Relaxed structures: Na2AgF3

In Na2AgF3, every Na atom was replaced by Li or K. Each began in the structure of Na2AgF3, and the atoms and the lattice relaxed within its symmetry.

Na2AgF3 (P-3m1), unstable to distortion according to a learned potential, relaxed in PBEsol (VASP):
{"group": "P-3m1", "cell": {"a": 3.255, "c": 8.496}, "sites": [["Ag", "1a", 0, 0, 0], ["F", "1b", 0, 0, 0.5], ["F", "2d", "1/3", "2/3", 0.8103], ["Na", "2d", "1/3", "2/3", 0.3419]]}

Na2AgF3 (P-3m1), unstable to distortion according to a learned potential, relaxed in r2SCAN (VASP):
{"group": "P-3m1", "cell": {"a": 3.234, "c": 8.496}, "sites": [["Ag", "1a", 0, 0, 0], ["F", "1b", 0, 0, 0.5], ["F", "2d", "1/3", "2/3", 0.8076], ["Na", "2d", "1/3", "2/3", 0.3425]]}

Na2AgF3 (P-3m1), unstable to distortion according to a learned potential, relaxed in LDA (Quantum ESPRESSO):
{"group": "P-3m1", "cell": {"a": 3.158, "c": 8.362}, "sites": [["Ag", "1a", 0, 0, 0], ["F", "1b", 0, 0, 0.5], ["F", "2d", "1/3", "2/3", 0.8076], ["Na", "2d", "1/3", "2/3", 0.3434]]}

Na2AgF3 (P-3m1), unstable to distortion according to a learned potential, relaxed in PBEsol0 (VASP):
{"group": "P-3m1", "cell": {"a": 3.255, "c": 8.386}, "sites": [["Ag", "1a", 0, 0, 0], ["F", "1b", 0, 0, 0.5], ["F", "2d", "1/3", "2/3", 0.8109], ["Na", "2d", "1/3", "2/3", 0.3422]]}

Na2AgF3 (P-3m1), unstable to distortion according to a learned potential, relaxed in WC (SIESTA):
{"group": "P-3m1", "cell": {"a": 3.278, "c": 8.497}, "sites": [["Ag", "1a", 0, 0, 0], ["F", "1b", 0, 0, 0.5], ["F", "2d", "1/3", "2/3", 0.8109], ["Na", "2d", "1/3", "2/3", 0.3412]]}

Li2AgF3 (P-3m1), unstable to distortion according to a learned potential, relaxed in HSE06 (VASP):
{"group": "P-3m1", "cell": {"a": 2.956, "c": 8.069}, "sites": [["Ag", "1a", 0, 0, 0], ["F", "1b", 0, 0, 0.5], ["F", "2d", "1/3", "2/3", 0.7785], ["Li", "2d", "1/3", "2/3", 0.3582]]}

Li2AgF3 (P-3m1), unstable to distortion according to a learned potential, relaxed in r2SCAN (VASP):
{"group": "P-3m1", "cell": {"a": 2.907, "c": 8.081}, "sites": [["Ag", "1a", 0, 0, 0], ["F", "1b", 0, 0, 0.5], ["F", "2d", "1/3", "2/3", 0.7763], ["Li", "2d", "1/3", "2/3", 0.3587]]}

Li2AgF3 (P-3m1), unstable to distortion according to a learned potential, relaxed in LDA (Quantum ESPRESSO):
{"group": "P-3m1", "cell": {"a": 2.829, "c": 7.975}, "sites": [["Ag", "1a", 0, 0, 0], ["F", "1b", 0, 0, 0.5], ["F", "2d", "1/3", "2/3", 0.7748], ["Li", "2d", "1/3", "2/3", 0.3596]]}

Li2AgF3 (P-3m1), unstable to distortion according to a learned potential, relaxed in PBEsol0 (VASP):
{"group": "P-3m1", "cell": {"a": 2.906, "c": 7.986}, "sites": [["Ag", "1a", 0, 0, 0], ["F", "1b", 0, 0, 0.5], ["F", "2d", "1/3", "2/3", 0.7785], ["Li", "2d", "1/3", "2/3", 0.3582]]}

Li2AgF3 (P-3m1), unstable to distortion according to a learned potential, relaxed in WC (SIESTA):
{"group": "P-3m1", "cell": {"a": 2.934, "c": 8.099}, "sites": [["Ag", "1a", 0, 0, 0], ["F", "1b", 0, 0, 0.5], ["F", "2d", "1/3", "2/3", 0.7783], ["Li", "2d", "1/3", "2/3", 0.357]]}

K2AgF3 (P-3m1), unstable to distortion according to a learned potential, relaxed in HSE06 (VASP):
{"group": "P-3m1", "cell": {"a": 3.724, "c": 8.956}, "sites": [["Ag", "1a", 0, 0, 0], ["F", "1b", 0, 0, 0.5], ["F", "2d", "1/3", "2/3", 0.8497], ["K", "2d", "1/3", "2/3", 0.3236]]}

K2AgF3 (P-3m1), unstable to distortion according to a learned potential, relaxed in r2SCAN (VASP):
{"group": "P-3m1", "cell": {"a": 3.695, "c": 8.745}, "sites": [["Ag", "1a", 0, 0, 0], ["F", "1b", 0, 0, 0.5], ["F", "2d", "1/3", "2/3", 0.8525], ["K", "2d", "1/3", "2/3", 0.3215]]}

K2AgF3 (P-3m1), unstable to distortion according to a learned potential, relaxed in LDA (Quantum ESPRESSO):
{"group": "P-3m1", "cell": {"a": 3.607, "c": 8.407}, "sites": [["Ag", "1a", 0, 0, 0], ["F", "1b", 0, 0, 0.5], ["F", "2d", "1/3", "2/3", 0.8541], ["K", "2d", "1/3", "2/3", 0.3208]]}

K2AgF3 (P-3m1), unstable to distortion according to a learned potential, relaxed in PBEsol0 (VASP):
{"group": "P-3m1", "cell": {"a": 3.665, "c": 8.735}, "sites": [["Ag", "1a", 0, 0, 0], ["F", "1b", 0, 0, 0.5], ["F", "2d", "1/3", "2/3", 0.8523], ["K", "2d", "1/3", "2/3", 0.322]]}

K2AgF3 (P-3m1), unstable to distortion according to a learned potential, relaxed in WC (SIESTA):
{"group": "P-3m1", "cell": {"a": 3.68, "c": 8.752}, "sites": [["Ag", "1a", 0, 0, 0], ["F", "1b", 0, 0, 0.5], ["F", "2d", "1/3", "2/3", 0.8516], ["K", "2d", "1/3", "2/3", 0.3218]]}
